Relaxed structures: Zr3STe5

In Zr3STe5, every Zr atom was replaced by Ge or Mo. Each began in the structure of Zr3STe5, and the atoms and the lattice relaxed within its symmetry.

Zr3STe5 (P3m1), relaxed in r2SCAN+rVV10 (our DFT code):
{"group": "P3m1", "cell": {"a": 3.932, "c": 19.877}, "sites": [["S", "1b", "1/3", "2/3", 0.0776], ["Te", "1b", "1/3", "2/3", 0.4167], ["Te", "1b", "1/3", "2/3", 0.7588], ["Te", "1c", "2/3", "1/3", 0.236], ["Te", "1c", "2/3", "1/3", 0.5781], ["Te", "1c", "2/3", "1/3", 0.9222], ["Zr", "1a", 0, 0, 0.0156], ["Zr", "1a", 0, 0, 0.3265], ["Zr", "1a", 0, 0, 0.6685]]}

Zr3STe5 (P3m1), relaxed in LDA (Quantum ESPRESSO):
{"group": "P3m1", "cell": {"a": 3.799, "c": 19.144}, "sites": [["S", "1b", "1/3", "2/3", 0.0811], ["Te", "1b", "1/3", "2/3", 0.4228], ["Te", "1b", "1/3", "2/3", 0.7642], ["Te", "1c", "2/3", "1/3", 0.2319], ["Te", "1c", "2/3", "1/3", 0.5733], ["Te", "1c", "2/3", "1/3", 0.9161], ["Zr", "1a", 0, 0, 0.0144], ["Zr", "1a", 0, 0, 0.3273], ["Zr", "1a", 0, 0, 0.6688]]}

Zr3STe5 (P3m1), relaxed in vdW-DF3-opt2 (Quantum ESPRESSO):
{"group": "P3m1", "cell": {"a": 3.887, "c": 19.716}, "sites": [["S", "1b", "1/3", "2/3", 0.0794], ["Te", "1b", "1/3", "2/3", 0.4194], ["Te", "1b", "1/3", "2/3", 0.7607], ["Te", "1c", "2/3", "1/3", 0.2342], ["Te", "1c", "2/3", "1/3", 0.5757], ["Te", "1c", "2/3", "1/3", 0.9199], ["Zr", "1a", 0, 0, 0.0155], ["Zr", "1a", 0, 0, 0.3269], ["Zr", "1a", 0, 0, 0.6683]]}

Mo3STe5 (P3m1), unstable to distortion according to a learned potential, relaxed in rVV10 (our DFT code):
{"group": "P3m1", "cell": {"a": 3.527, "c": 21.003}, "sites": [["Mo", "1a", 0, 0, 0.0216], ["Mo", "1a", 0, 0, 0.3194], ["Mo", "1a", 0, 0, 0.6683], ["S", "1b", "1/3", "2/3", 0.0866], ["Te", "1b", "1/3", "2/3", 0.4091], ["Te", "1b", "1/3", "2/3", 0.7579], ["Te", "1c", "2/3", "1/3", 0.2299], ["Te", "1c", "2/3", "1/3", 0.5785], ["Te", "1c", "2/3", "1/3", 0.9287]]}

Mo3STe5 (P3m1), unstable to distortion according to a learned potential, relaxed in LDA (Quantum ESPRESSO):
{"group": "P3m1", "cell": {"a": 3.407, "c": 20.525}, "sites": [["Mo", "1a", 0, 0, 0.0244], ["Mo", "1a", 0, 0, 0.317], ["Mo", "1a", 0, 0, 0.6679], ["S", "1b", "1/3", "2/3", 0.0907], ["Te", "1b", "1/3", "2/3", 0.4078], ["Te", "1b", "1/3", "2/3", 0.7588], ["Te", "1c", "2/3", "1/3", 0.2263], ["Te", "1c", "2/3", "1/3", 0.577], ["Te", "1c", "2/3", "1/3", 0.9301]]}

Mo3STe5 (P3m1), unstable to distortion according to a learned potential, relaxed in vdW-DF3-opt2 (Quantum ESPRESSO):
{"group": "P3m1", "cell": {"a": 3.461, "c": 20.939}, "sites": [["Mo", "1a", 0, 0, 0.0226], ["Mo", "1a", 0, 0, 0.3185], ["Mo", "1a", 0, 0, 0.6678], ["S", "1b", "1/3", "2/3", 0.0883], ["Te", "1b", "1/3", "2/3", 0.408], ["Te", "1b", "1/3", "2/3", 0.7573], ["Te", "1c", "2/3", "1/3", 0.2292], ["Te", "1c", "2/3", "1/3", 0.5783], ["Te", "1c", "2/3", "1/3", 0.93]]}

Ge3STe5 (P3m1), held on the lattice of Zr3STe5, relaxed in r2SCAN+rVV10 (our DFT code):
{"group": "P3m1", "cell": {"a": 3.932, "c": 19.875}, "sites": [["Ge", "1a", 0, 0, 0.0264], ["Ge", "1a", 0, 0, 0.3111], ["Ge", "1a", 0, 0, 0.6665], ["S", "1b", "1/3", "2/3", 0.0939], ["Te", "1b", "1/3", "2/3", 0.3979], ["Te", "1b", "1/3", "2/3", 0.7516], ["Te", "1c", "2/3", "1/3", 0.2265], ["Te", "1c", "2/3", "1/3", 0.5812], ["Te", "1c", "2/3", "1/3", 0.9449]]}

Ge3STe5 (P3m1), held on the lattice of Zr3STe5, relaxed in rVV10 (our DFT code):
{"group": "P3m1", "cell": {"a": 3.958, "c": 19.888}, "sites": [["Ge", "1a", 0, 0, 0.0319], ["Ge", "1a", 0, 0, 0.3186], ["Ge", "1a", 0, 0, 0.6573], ["S", "1b", "1/3", "2/3", 0.1014], ["Te", "1b", "1/3", "2/3", 0.4125], ["Te", "1b", "1/3", "2/3", 0.7469], ["Te", "1c", "2/3", "1/3", 0.2284], ["Te", "1c", "2/3", "1/3", 0.5651], ["Te", "1c", "2/3", "1/3", 0.9378]]}

Ge3STe5 (P3m1), held on the lattice of Zr3STe5, relaxed in vdW-DF3-opt2 (Quantum ESPRESSO):
{"group": "P3m1", "cell": {"a": 3.886, "c": 19.722}, "sites": [["Ge", "1a", 0, 0, 0.0381], ["Ge", "1a", 0, 0, 0.3178], ["Ge", "1a", 0, 0, 0.651], ["S", "1b", "1/3", "2/3", 0.1082], ["Te", "1b", "1/3", "2/3", 0.41], ["Te", "1b", "1/3", "2/3", 0.7397], ["Te", "1c", "2/3", "1/3", 0.2277], ["Te", "1c", "2/3", "1/3", 0.5602], ["Te", "1c", "2/3", "1/3", 0.9472]]}

Ge3STe5 (P3m1), held on the lattice of Zr3STe5, relaxed in LDA (CP2K):
{"group": "P3m1", "cell": {"a": 3.824, "c": 19.402}, "sites": [["Ge", "1a", 0, 0, 0.04], ["Ge", "1a", 0, 0, 0.3152], ["Ge", "1a", 0, 0, 0.6504], ["S", "1b", "1/3", "2/3", 0.1111], ["Te", "1b", "1/3", "2/3", 0.4065], ["Te", "1b", "1/3", "2/3", 0.739], ["Te", "1c", "2/3", "1/3", 0.2251], ["Te", "1c", "2/3", "1/3", 0.56], ["Te", "1c", "2/3", "1/3", 0.9527]]}
